Relaxed structures: MnCoZn2

In MnCoZn2 at 3 GPa, every Co atom was replaced by Fe, Ni or Pt. Each began in the structure of MnCoZn2, and the atoms and the lattice relaxed at 3 GPa within its symmetry.

MnCoZn2 (I4/mmm), at 3 GPa, spin-polarized, relaxed in r2SCAN (our DFT code):
{"group": "I4/mmm", "cell": {"a": 3.624, "c": 7.604}, "sites": [["Co", "2b", 0, 0, 0.5], ["Mn", "2a", 0, 0, 0], ["Zn", "4d", 0, 0.5, 0.25]]}

MnCoZn2 (I4/mmm), at 3 GPa, spin-polarized, relaxed in PBEsol (our DFT code):
{"group": "I4/mmm", "cell": {"a": 3.614, "c": 7.327}, "sites": [["Co", "2b", 0, 0, 0.5], ["Mn", "2a", 0, 0, 0], ["Zn", "4d", 0, 0.5, 0.25]]}

MnCoZn2 (I4/mmm), at 3 GPa, spin-polarized, relaxed in r2SCAN+rVV10 (our DFT code):
{"group": "I4/mmm", "cell": {"a": 3.611, "c": 7.566}, "sites": [["Co", "2b", 0, 0, 0.5], ["Mn", "2a", 0, 0, 0], ["Zn", "4d", 0, 0.5, 0.25]]}

MnCoZn2 (I4/mmm), at 3 GPa, spin-polarized, relaxed in HSE06 (our DFT code):
{"group": "I4/mmm", "cell": {"a": 3.694, "c": 7.847}, "sites": [["Co", "2b", 0, 0, 0.5], ["Mn", "2a", 0, 0, 0], ["Zn", "4d", 0, 0.5, 0.25]]}

MnCoZn2 (I4/mmm), at 3 GPa, spin-polarized, relaxed in HISS (our DFT code):
{"group": "I4/mmm", "cell": {"a": 3.702, "c": 7.903}, "sites": [["Co", "2b", 0, 0, 0.5], ["Mn", "2a", 0, 0, 0], ["Zn", "4d", 0, 0.5, 0.25]]}

MnCoZn2 (I4/mmm), at 3 GPa, spin-polarized, relaxed in vdW-DF (SIESTA):
{"group": "I4/mmm", "cell": {"a": 3.691, "c": 7.651}, "sites": [["Co", "2b", 0, 0, 0.5], ["Mn", "2a", 0, 0, 0], ["Zn", "4d", 0, 0.5, 0.25]]}

MnFeZn2 (I4/mmm), at 3 GPa, spin-polarized, relaxed in r2SCAN (our DFT code) (doubtful: two programs disagree under PBEsol):
{"group": "I4/mmm", "cell": {"a": 3.706, "c": 7.44}, "sites": [["Fe", "2b", 0, 0, 0.5], ["Mn", "2a", 0, 0, 0], ["Zn", "4d", 0, 0.5, 0.25]]}

MnFeZn2 (I4/mmm), at 3 GPa, spin-polarized, relaxed in PBEsol (our DFT code) (doubtful: two programs disagree under PBEsol):
{"group": "I4/mmm", "cell": {"a": 3.652, "c": 7.226}, "sites": [["Fe", "2b", 0, 0, 0.5], ["Mn", "2a", 0, 0, 0], ["Zn", "4d", 0, 0.5, 0.25]]}

MnFeZn2 (I4/mmm), at 3 GPa, spin-polarized, relaxed in r2SCAN+rVV10 (our DFT code):
{"group": "I4/mmm", "cell": {"a": 3.693, "c": 7.402}, "sites": [["Fe", "2b", 0, 0, 0.5], ["Mn", "2a", 0, 0, 0], ["Zn", "4d", 0, 0.5, 0.25]]}

MnFeZn2 (I4/mmm), at 3 GPa, spin-polarized, relaxed in HSE06 (our DFT code):
{"group": "I4/mmm", "cell": {"a": 3.793, "c": 7.763}, "sites": [["Fe", "2b", 0, 0, 0.5], ["Mn", "2a", 0, 0, 0], ["Zn", "4d", 0, 0.5, 0.25]]}

MnFeZn2 (I4/mmm), at 3 GPa, spin-polarized, relaxed in HISS (our DFT code):
{"group": "I4/mmm", "cell": {"a": 3.794, "c": 7.849}, "sites": [["Fe", "2b", 0, 0, 0.5], ["Mn", "2a", 0, 0, 0], ["Zn", "4d", 0, 0.5, 0.25]]}

MnFeZn2 (I4/mmm), at 3 GPa, spin-polarized, relaxed in vdW-DF (SIESTA):
{"group": "I4/mmm", "cell": {"a": 3.747, "c": 7.523}, "sites": [["Fe", "2b", 0, 0, 0.5], ["Mn", "2a", 0, 0, 0], ["Zn", "4d", 0, 0.5, 0.25]]}

MnNiZn2 (I4/mmm), at 3 GPa, spin-polarized, relaxed in r2SCAN (our DFT code):
{"group": "I4/mmm", "cell": {"a": 3.743, "c": 7.104}, "sites": [["Mn", "2a", 0, 0, 0], ["Ni", "2b", 0, 0, 0.5], ["Zn", "4d", 0, 0.5, 0.25]]}

MnNiZn2 (I4/mmm), at 3 GPa, spin-polarized, relaxed in PBEsol (our DFT code):
{"group": "I4/mmm", "cell": {"a": 3.781, "c": 6.714}, "sites": [["Mn", "2a", 0, 0, 0], ["Ni", "2b", 0, 0, 0.5], ["Zn", "4d", 0, 0.5, 0.25]]}

MnNiZn2 (I4/mmm), at 3 GPa, spin-polarized, relaxed in r2SCAN+rVV10 (our DFT code):
{"group": "I4/mmm", "cell": {"a": 3.736, "c": 7.04}, "sites": [["Mn", "2a", 0, 0, 0], ["Ni", "2b", 0, 0, 0.5], ["Zn", "4d", 0, 0.5, 0.25]]}

MnNiZn2 (I4/mmm), at 3 GPa, spin-polarized, relaxed in HSE06 (our DFT code) (doubtful: it relaxed to a cell whose proportions differ from the given one's by over 8%):
{"group": "I4/mmm", "cell": {"a": 3.709, "c": 7.685}, "sites": [["Mn", "2a", 0, 0, 0], ["Ni", "2b", 0, 0, 0.5], ["Zn", "4d", 0, 0.5, 0.25]]}

MnNiZn2 (I4/mmm), at 3 GPa, spin-polarized, relaxed in HISS (our DFT code) (doubtful: it relaxed to a cell whose proportions differ from the given one's by over 8%):
{"group": "I4/mmm", "cell": {"a": 3.698, "c": 7.715}, "sites": [["Mn", "2a", 0, 0, 0], ["Ni", "2b", 0, 0, 0.5], ["Zn", "4d", 0, 0.5, 0.25]]}

MnNiZn2 (I4/mmm), at 3 GPa, spin-polarized, relaxed in vdW-DF (SIESTA):
{"group": "I4/mmm", "cell": {"a": 3.831, "c": 7.134}, "sites": [["Mn", "2a", 0, 0, 0], ["Ni", "2b", 0, 0, 0.5], ["Zn", "4d", 0, 0.5, 0.25]]}

MnPtZn2 (I4/mmm), at 3 GPa, spin-polarized, relaxed in r2SCAN (our DFT code):
{"group": "I4/mmm", "cell": {"a": 3.893, "c": 7.281}, "sites": [["Mn", "2a", 0, 0, 0], ["Pt", "2b", 0, 0, 0.5], ["Zn", "4d", 0, 0.5, 0.25]]}

MnPtZn2 (I4/mmm), at 3 GPa, spin-polarized, relaxed in PBEsol (our DFT code):
{"group": "I4/mmm", "cell": {"a": 3.897, "c": 7.045}, "sites": [["Mn", "2a", 0, 0, 0], ["Pt", "2b", 0, 0, 0.5], ["Zn", "4d", 0, 0.5, 0.25]]}

MnPtZn2 (I4/mmm), at 3 GPa, spin-polarized, relaxed in r2SCAN+rVV10 (our DFT code):
{"group": "I4/mmm", "cell": {"a": 3.88, "c": 7.242}, "sites": [["Mn", "2a", 0, 0, 0], ["Pt", "2b", 0, 0, 0.5], ["Zn", "4d", 0, 0.5, 0.25]]}

MnPtZn2 (I4/mmm), at 3 GPa, spin-polarized, relaxed in HSE06 (our DFT code):
{"group": "I4/mmm", "cell": {"a": 3.884, "c": 7.641}, "sites": [["Mn", "2a", 0, 0, 0], ["Pt", "2b", 0, 0, 0.5], ["Zn", "4d", 0, 0.5, 0.25]]}

MnPtZn2 (I4/mmm), at 3 GPa, spin-polarized, relaxed in HISS (our DFT code):
{"group": "I4/mmm", "cell": {"a": 3.878, "c": 7.649}, "sites": [["Mn", "2a", 0, 0, 0], ["Pt", "2b", 0, 0, 0.5], ["Zn", "4d", 0, 0.5, 0.25]]}

MnPtZn2 (I4/mmm), at 3 GPa, spin-polarized, relaxed in vdW-DF (SIESTA):
{"group": "I4/mmm", "cell": {"a": 3.958, "c": 7.428}, "sites": [["Mn", "2a", 0, 0, 0], ["Pt", "2b", 0, 0, 0.5], ["Zn", "4d", 0, 0.5, 0.25]]}
